Relaxed structures: AuCu5Sn3Bi3

One point defect at a time was put into AuCu5Sn3Bi3: Au-on-Cu antisite (site 1 of 5); Sn-on-Cu antisite (site 5 of 5); Au interstitial. The perfect cell has 36 atoms. Its lattice was held, and the atoms relaxed.

A neutral Au-on-Cu antisite (site 1 of 5) in AuCu5Sn3Bi3 (P3m1), 36-atom cell, relaxed in r2SCAN:
{"group": "P31m", "cell": {"a": 7.446, "c": 15.551}, "sites": [["Au", "1a", 0, 0, 0.0025], ["Au", "1a", 0, 0, 0.508], ["Au", "2b", "1/3", "2/3", 0.507], ["Bi", "3c", 0, 0.3333, 0.4092], ["Bi", "3c", 0, 0.6549, 0.9138], ["Bi", "3c", 0, 0.6655, 0.244], ["Cu", "1a", 0, 0, 0.1669], ["Cu", "1a", 0, 0, 0.3286], ["Cu", "1a", 0, 0, 0.675], ["Cu", "1a", 0, 0, 0.8305], ["Cu", "2b", "1/3", "2/3", 0.0004], ["Cu", "2b", "1/3", "2/3", 0.1596], ["Cu", "2b", "1/3", "2/3", 0.3263], ["Cu", "2b", "1/3", "2/3", 0.6742], ["Cu", "2b", "1/3", "2/3", 0.8305], ["Sn", "3c", 0, 0.333, 0.7509], ["Sn", "3c", 0, 0.3442, 0.0812], ["Sn", "3c", 0, 0.6662, 0.5984]]}

A neutral Au-on-Cu antisite (site 1 of 5) in AuCu5Sn3Bi3 (P3m1), 36-atom cell, relaxed in PBEsol:
{"group": "P31m", "cell": {"a": 7.411, "c": 15.38}, "sites": [["Au", "1a", 0, 0, 0.0022], ["Au", "1a", 0, 0, 0.5071], ["Au", "2b", "1/3", "2/3", 0.5063], ["Bi", "3c", 0, 0.3335, 0.4091], ["Bi", "3c", 0, 0.6556, 0.9138], ["Bi", "3c", 0, 0.6657, 0.244], ["Cu", "1a", 0, 0, 0.1672], ["Cu", "1a", 0, 0, 0.3289], ["Cu", "1a", 0, 0, 0.6746], ["Cu", "1a", 0, 0, 0.8306], ["Cu", "2b", "1/3", "2/3", 0.0002], ["Cu", "2b", "1/3", "2/3", 0.1602], ["Cu", "2b", "1/3", "2/3", 0.3265], ["Cu", "2b", "1/3", "2/3", 0.6741], ["Cu", "2b", "1/3", "2/3", 0.831], ["Sn", "3c", 0, 0.3327, 0.7515], ["Sn", "3c", 0, 0.3437, 0.0816], ["Sn", "3c", 0, 0.6662, 0.5975]]}

A neutral Sn-on-Cu antisite (site 5 of 5) in AuCu5Sn3Bi3 (P3m1), 36-atom cell, relaxed in r2SCAN:
{"group": "P31m", "cell": {"a": 7.446, "c": 15.551}, "sites": [["Au", "1a", 0, 0, 0.5031], ["Au", "2b", "1/3", "2/3", 0.5051], ["Bi", "3c", 0, 0.3339, 0.4076], ["Bi", "3c", 0, 0.64, 0.9242], ["Bi", "3c", 0, 0.666, 0.2428], ["Cu", "1a", 0, 0, 0.0037], ["Cu", "1a", 0, 0, 0.1604], ["Cu", "1a", 0, 0, 0.3254], ["Cu", "1a", 0, 0, 0.6686], ["Cu", "2b", "1/3", "2/3", 0.0064], ["Cu", "2b", "1/3", "2/3", 0.1622], ["Cu", "2b", "1/3", "2/3", 0.3267], ["Cu", "2b", "1/3", "2/3", 0.6721], ["Cu", "2b", "1/3", "2/3", 0.8321], ["Sn", "1a", 0, 0, 0.8322], ["Sn", "3c", 0, 0.3317, 0.0834], ["Sn", "3c", 0, 0.3586, 0.7458], ["Sn", "3c", 0, 0.6672, 0.5954]]}

A neutral Sn-on-Cu antisite (site 5 of 5) in AuCu5Sn3Bi3 (P3m1), 36-atom cell, relaxed in PBEsol:
{"group": "P31m", "cell": {"a": 7.411, "c": 15.38}, "sites": [["Au", "1a", 0, 0, 0.5023], ["Au", "2b", "1/3", "2/3", 0.5046], ["Bi", "3c", 0, 0.334, 0.4074], ["Bi", "3c", 0, 0.6409, 0.9242], ["Bi", "3c", 0, 0.6661, 0.2429], ["Cu", "1a", 0, 0, 0.0035], ["Cu", "1a", 0, 0, 0.1609], ["Cu", "1a", 0, 0, 0.3255], ["Cu", "1a", 0, 0, 0.6685], ["Cu", "2b", "1/3", "2/3", 0.0061], ["Cu", "2b", "1/3", "2/3", 0.1625], ["Cu", "2b", "1/3", "2/3", 0.3268], ["Cu", "2b", "1/3", "2/3", 0.672], ["Cu", "2b", "1/3", "2/3", 0.8327], ["Sn", "1a", 0, 0, 0.8322], ["Sn", "3c", 0, 0.3311, 0.0835], ["Sn", "3c", 0, 0.3587, 0.7464], ["Sn", "3c", 0, 0.6678, 0.5948]]}

A neutral Au interstitial in AuCu5Sn3Bi3 (P3m1), 36-atom cell, relaxed in r2SCAN:
37
Lattice="0 -7.4459 0 -6.4484 -3.723 0 0 0 -15.5508" pbc="T T T"
Cu -6.371 -3.767 -15.535
Sn -6.374 -8.705 -14.309
Sn -4.264 -4.984 -14.307
Sn -2.096 -1.296 -14.309
Cu -4.226 -7.473 -13.107
Cu -2.09 -3.772 -13.107
Cu -6.402 -3.75 -13.104
Bi -6.385 -6.236 -11.834
Bi -2.084 -6.243 -11.842
Bi -4.24 -2.521 -11.834
Cu -4.235 -7.477 -10.539
Cu -6.39 -3.756 -10.544
Cu -2.091 -3.763 -10.539
Bi -6.382 -8.695 -9.285
Bi -4.229 -5.005 -9.282
Bi -2.109 -1.294 -9.285
Au -6.361 -3.773 -7.838
Au -4.269 -7.502 -7.728
Au -2.086 -3.721 -7.728
Sn -2.113 -6.226 -6.561
Sn -6.384 -6.305 -6.298
Sn -4.18 -2.487 -6.298
Cu -4.154 -7.419 -5.087
Cu -2.1 -3.862 -5.087
Au -6.435 -3.731 -5.086
Sn -6.263 -8.542 -3.851
Cu -2.099 -6.234 -3.871
Sn -2.182 -1.474 -3.851
Sn -4.348 -4.935 -3.761
Cu -4.16 -7.44 -2.595
Cu -2.085 -3.846 -2.595
Cu -0.035 -7.426 -2.509
Bi -6.393 -6.246 -1.295
Bi -4.236 -2.51 -1.295
Bi -2.095 -6.236 -1.086
Cu -4.266 -7.487 0.001
Cu -2.097 -3.73 0.001

A neutral Au interstitial in AuCu5Sn3Bi3 (P3m1), 36-atom cell, relaxed in PBEsol:
37
Lattice="0 -7.4112 0 -6.4182 -3.7056 0 0 0 -15.38" pbc="T T T"
Cu -6.339 -3.751 -15.364
Sn -6.343 -8.664 -14.149
Sn -4.244 -4.961 -14.147
Sn -2.086 -1.291 -14.149
Cu -4.207 -7.437 -12.956
Cu -2.081 -3.755 -12.956
Cu -6.373 -3.732 -12.952
Bi -6.357 -6.208 -11.703
Bi -2.076 -6.212 -11.709
Bi -4.221 -2.507 -11.703
Cu -4.217 -7.444 -10.42
Cu -6.359 -3.74 -10.43
Cu -2.08 -3.743 -10.42
Bi -6.355 -8.661 -9.185
Bi -4.206 -4.983 -9.184
Bi -2.095 -1.282 -9.185
Au -6.325 -3.759 -7.758
Au -4.252 -7.469 -7.656
Au -2.076 -3.7 -7.656
Sn -2.104 -6.196 -6.503
Sn -6.355 -6.272 -6.242
Sn -4.164 -2.477 -6.242
Cu -4.125 -7.379 -5.037
Cu -2.091 -3.855 -5.037
Au -6.413 -3.709 -5.034
Sn -6.223 -8.504 -3.8
Cu -2.089 -6.205 -3.826
Sn -2.164 -1.476 -3.8
Sn -4.334 -4.909 -3.712
Cu -4.128 -7.399 -2.562
Cu -2.074 -3.842 -2.562
Cu -0.046 -7.384 -2.479
Bi -6.366 -6.213 -1.279
Bi -4.22 -2.497 -1.279
Bi -2.087 -6.206 -1.062
Cu -4.251 -7.453 -0.001
Cu -2.089 -3.709 -0.001
